Relaxed structures: In3Al2Sb3As2

Hydrostatic pressure was applied to In3Al2Sb3As2. The atoms and the lattice relaxed at each pressure.

In3Al2Sb3As2 (Cm), at 0.5 GPa, relaxed in HSE06 (VASP):
{"group": "Cm", "cell": {"a": 14.513, "b": 4.372, "c": 10.658, "beta": 119.4}, "sites": [["Al", "2a", 0.1087, 0.5, 0.4075], ["Al", "2a", 0.1967, 0, 0.774], ["As", "2a", 0.1045, 0.5, 0.1742], ["As", "2a", 0.1897, 0, 0.5377], ["In", "2a", 0.0096, 0, 0.0251], ["In", "2a", 0.2921, 0.5, 0.1909], ["In", "2a", 0.391, 0, 0.602], ["Sb", "2a", 0.0088, 0, 0.7612], ["Sb", "2a", 0.2906, 0.5, 0.9261], ["Sb", "2a", 0.4083, 0, 0.3513]]}

In3Al2Sb3As2 (Cm), at 0.5 GPa, relaxed in PBEsol (VASP):
{"group": "Cm", "cell": {"a": 14.473, "b": 4.369, "c": 10.632, "beta": 119.48}, "sites": [["Al", "2a", 0.1091, 0.5, 0.4079], ["Al", "2a", 0.1967, 0, 0.7736], ["As", "2a", 0.1045, 0.5, 0.1739], ["As", "2a", 0.1894, 0, 0.5367], ["In", "2a", 0.0097, 0, 0.0255], ["In", "2a", 0.2921, 0.5, 0.1908], ["In", "2a", 0.391, 0, 0.6023], ["Sb", "2a", 0.0087, 0, 0.7616], ["Sb", "2a", 0.2906, 0.5, 0.9262], ["Sb", "2a", 0.4082, 0, 0.3515]]}

In3Al2Sb3As2 (Cm), at 0.5 GPa, relaxed in r2SCAN (VASP):
{"group": "Cm", "cell": {"a": 14.533, "b": 4.378, "c": 10.67, "beta": 119.43}, "sites": [["Al", "2a", 0.3034, 0.5, 0.2266], ["Al", "2a", 0.391, 0, 0.5922], ["As", "2a", 0.3107, 0.5, 0.4627], ["As", "2a", 0.3953, 0, 0.8251], ["In", "2a", 0.1092, 0.5, 0.3981], ["In", "2a", 0.208, 0, 0.8094], ["In", "2a", 0.4903, 0.5, 0.9744], ["Sb", "2a", 0.0915, 0.5, 0.6487], ["Sb", "2a", 0.2095, 0, 0.0743], ["Sb", "2a", 0.491, 0.5, 0.2385]]}

In3Al2Sb3As2 (Cm), at 1 GPa, relaxed in HSE06 (VASP):
{"group": "Cm", "cell": {"a": 14.47, "b": 4.359, "c": 10.627, "beta": 119.41}, "sites": [["Al", "2a", 0.3034, 0.5, 0.2261], ["Al", "2a", 0.3912, 0, 0.5923], ["As", "2a", 0.3104, 0.5, 0.4626], ["As", "2a", 0.3954, 0, 0.8257], ["In", "2a", 0.109, 0.5, 0.3979], ["In", "2a", 0.2079, 0, 0.8093], ["In", "2a", 0.4904, 0.5, 0.9747], ["Sb", "2a", 0.0917, 0.5, 0.6487], ["Sb", "2a", 0.2094, 0, 0.0741], ["Sb", "2a", 0.4911, 0.5, 0.2386]]}

In3Al2Sb3As2 (Cm), at 1 GPa, relaxed in PBEsol (VASP):
{"group": "Cm", "cell": {"a": 14.429, "b": 4.356, "c": 10.6, "beta": 119.48}, "sites": [["Al", "2a", 0.3033, 0.5, 0.2266], ["Al", "2a", 0.3908, 0, 0.5919], ["As", "2a", 0.3108, 0.5, 0.4635], ["As", "2a", 0.3955, 0, 0.8259], ["In", "2a", 0.1091, 0.5, 0.3976], ["In", "2a", 0.2079, 0, 0.8095], ["In", "2a", 0.4903, 0.5, 0.9742], ["Sb", "2a", 0.0917, 0.5, 0.6485], ["Sb", "2a", 0.2094, 0, 0.074], ["Sb", "2a", 0.4912, 0.5, 0.2382]]}

In3Al2Sb3As2 (Cm), at 1 GPa, relaxed in r2SCAN (VASP):
{"group": "Cm", "cell": {"a": 14.491, "b": 4.366, "c": 10.64, "beta": 119.43}, "sites": [["Al", "2a", 0.3034, 0.5, 0.2267], ["Al", "2a", 0.3909, 0, 0.5921], ["As", "2a", 0.3108, 0.5, 0.4629], ["As", "2a", 0.3953, 0, 0.825], ["In", "2a", 0.1093, 0.5, 0.398], ["In", "2a", 0.2081, 0, 0.8096], ["In", "2a", 0.4902, 0.5, 0.9742], ["Sb", "2a", 0.0915, 0.5, 0.6487], ["Sb", "2a", 0.2095, 0, 0.0745], ["Sb", "2a", 0.491, 0.5, 0.2384]]}

In3Al2Sb3As2 (Cm), at 1.5 GPa, relaxed in HSE06 (VASP):
{"group": "Cm", "cell": {"a": 14.43, "b": 4.347, "c": 10.597, "beta": 119.41}, "sites": [["Al", "2a", 0.1089, 0.5, 0.4079], ["Al", "2a", 0.1966, 0, 0.7737], ["As", "2a", 0.1046, 0.5, 0.1745], ["As", "2a", 0.1894, 0, 0.5372], ["In", "2a", 0.0097, 0, 0.0256], ["In", "2a", 0.292, 0.5, 0.1904], ["In", "2a", 0.3909, 0, 0.6021], ["Sb", "2a", 0.009, 0, 0.7616], ["Sb", "2a", 0.2906, 0.5, 0.9257], ["Sb", "2a", 0.4084, 0, 0.3513]]}

In3Al2Sb3As2 (Cm), at 1.5 GPa, relaxed in PBEsol (VASP):
{"group": "Cm", "cell": {"a": 14.387, "b": 4.344, "c": 10.569, "beta": 119.49}, "sites": [["Al", "2a", 0.3033, 0.5, 0.2267], ["Al", "2a", 0.3908, 0, 0.5918], ["As", "2a", 0.3109, 0.5, 0.4638], ["As", "2a", 0.3954, 0, 0.8258], ["In", "2a", 0.1092, 0.5, 0.3975], ["In", "2a", 0.208, 0, 0.8097], ["In", "2a", 0.4902, 0.5, 0.974], ["Sb", "2a", 0.0917, 0.5, 0.6484], ["Sb", "2a", 0.2094, 0, 0.0743], ["Sb", "2a", 0.4911, 0.5, 0.238]]}

In3Al2Sb3As2 (Cm), at 1.5 GPa, relaxed in r2SCAN (VASP):
{"group": "Cm", "cell": {"a": 14.45, "b": 4.353, "c": 10.61, "beta": 119.44}, "sites": [["Al", "2a", 0.3035, 0.5, 0.2268], ["Al", "2a", 0.3909, 0, 0.5919], ["As", "2a", 0.3109, 0.5, 0.4631], ["As", "2a", 0.3952, 0, 0.8248], ["In", "2a", 0.1094, 0.5, 0.398], ["In", "2a", 0.2082, 0, 0.8098], ["In", "2a", 0.4901, 0.5, 0.974], ["Sb", "2a", 0.0914, 0.5, 0.6486], ["Sb", "2a", 0.2095, 0, 0.0746], ["Sb", "2a", 0.4909, 0.5, 0.2382]]}

In3Al2Sb3As2 (Cm), at 2 GPa, relaxed in HSE06 (VASP):
{"group": "Cm", "cell": {"a": 14.391, "b": 4.336, "c": 10.569, "beta": 119.41}, "sites": [["Al", "2a", 0.3034, 0.5, 0.2264], ["Al", "2a", 0.3911, 0, 0.592], ["As", "2a", 0.3107, 0.5, 0.463], ["As", "2a", 0.3954, 0, 0.8254], ["In", "2a", 0.1092, 0.5, 0.3979], ["In", "2a", 0.2081, 0, 0.8098], ["In", "2a", 0.4902, 0.5, 0.9742], ["Sb", "2a", 0.0916, 0.5, 0.6486], ["Sb", "2a", 0.2094, 0, 0.0745], ["Sb", "2a", 0.491, 0.5, 0.2382]]}

In3Al2Sb3As2 (Cm), at 2 GPa, relaxed in PBEsol (VASP):
{"group": "Cm", "cell": {"a": 14.347, "b": 4.332, "c": 10.539, "beta": 119.49}, "sites": [["Al", "2a", 0.3034, 0.5, 0.2269], ["Al", "2a", 0.3907, 0, 0.5917], ["As", "2a", 0.3111, 0.5, 0.4641], ["As", "2a", 0.3953, 0, 0.8256], ["In", "2a", 0.1093, 0.5, 0.3974], ["In", "2a", 0.208, 0, 0.8099], ["In", "2a", 0.4901, 0.5, 0.9737], ["Sb", "2a", 0.0916, 0.5, 0.6484], ["Sb", "2a", 0.2094, 0, 0.0745], ["Sb", "2a", 0.491, 0.5, 0.2378]]}

In3Al2Sb3As2 (Cm), at 2 GPa, relaxed in r2SCAN (VASP):
{"group": "Cm", "cell": {"a": 14.411, "b": 4.342, "c": 10.582, "beta": 119.44}, "sites": [["Al", "2a", 0.3035, 0.5, 0.227], ["Al", "2a", 0.3908, 0, 0.5918], ["As", "2a", 0.3111, 0.5, 0.4633], ["As", "2a", 0.3952, 0, 0.8247], ["In", "2a", 0.1094, 0.5, 0.398], ["In", "2a", 0.2082, 0, 0.81], ["In", "2a", 0.4901, 0.5, 0.9738], ["Sb", "2a", 0.0914, 0.5, 0.6486], ["Sb", "2a", 0.2095, 0, 0.0748], ["Sb", "2a", 0.4908, 0.5, 0.238]]}
